Relaxed structures: W2MoN3

In W2MoN3, every W atom was replaced by Nb or Ta. Each began in the structure of W2MoN3, and the atoms and the lattice relaxed within its symmetry.

W2MoN3 (P-6m2), relaxed in LDA (GPAW):
{"group": "P-6m2", "cell": {"a": 2.825, "c": 8.509}, "sites": [["Mo", "1b", 0, 0, 0.5], ["N", "1e", "2/3", "1/3", 0], ["N", "2i", "2/3", "1/3", 0.3261], ["W", "2g", 0, 0, 0.1672]]}

Nb2MoN3 (P-6m2), relaxed in LDA (GPAW):
{"group": "P-6m2", "cell": {"a": 2.888, "c": 8.423}, "sites": [["Mo", "1b", 0, 0, 0.5], ["N", "1e", "2/3", "1/3", 0], ["N", "2i", "2/3", "1/3", 0.3372], ["Nb", "2g", 0, 0, 0.1686]]}

Ta2MoN3 (P-6m2), relaxed in PBE (SIESTA):
{"group": "P-6m2", "cell": {"a": 2.939, "c": 8.615}, "sites": [["Mo", "1b", 0, 0, 0.5], ["N", "1e", "2/3", "1/3", 0], ["N", "2i", "2/3", "1/3", 0.3344], ["Ta", "2g", 0, 0, 0.1689]]}

Ta2MoN3 (P-6m2), held on the lattice of W2MoN3, relaxed in PBEsol (our DFT code):
{"group": "P-6m2", "cell": {"a": 2.845, "c": 8.586}, "sites": [["Mo", "1b", 0, 0, 0.5], ["N", "1e", "2/3", "1/3", 0], ["N", "2i", "2/3", "1/3", 0.3353], ["Ta", "2g", 0, 0, 0.1686]]}

Ta2MoN3 (P-6m2), held on the lattice of W2MoN3, relaxed in LDA (GPAW):
{"group": "P-6m2", "cell": {"a": 2.825, "c": 8.509}, "sites": [["Mo", "1b", 0, 0, 0.5], ["N", "1e", "2/3", "1/3", 0], ["N", "2i", "2/3", "1/3", 0.3356], ["Ta", "2g", 0, 0, 0.1686]]}

Ta2MoN3 (P-6m2), held on the lattice of W2MoN3, relaxed in r2SCAN (our DFT code):
{"group": "P-6m2", "cell": {"a": 2.855, "c": 8.655}, "sites": [["Mo", "1b", 0, 0, 0.5], ["N", "1e", "2/3", "1/3", 0], ["N", "2i", "2/3", "1/3", 0.3346], ["Ta", "2g", 0, 0, 0.1683]]}
